Relaxed structures: AuScZr2O6

In AuScZr2O6, every Zr atom was replaced by Ti, Sn or Hf. Each began in the structure of AuScZr2O6, and the atoms and the lattice relaxed within its symmetry.

AuScTi2O6 (Pmm2), held on the lattice of AuScZr2O6, relaxed in PBEsol (VASP):
{"group": "Pmm2", "cell": {"a": 3.994, "b": 8.644, "c": 4.068}, "sites": [["Au", "1a", 0, 0, 0.606], ["O", "1c", 0.5, 0, 0.5163], ["O", "1d", 0.5, 0.5, 0.6005], ["O", "2g", 0, 0.3135, 0.526], ["O", "2h", 0.5, 0.2808, 0.0488], ["Sc", "1b", 0, 0.5, 0.8088], ["Ti", "2h", 0.5, 0.267, 0.4692]]}
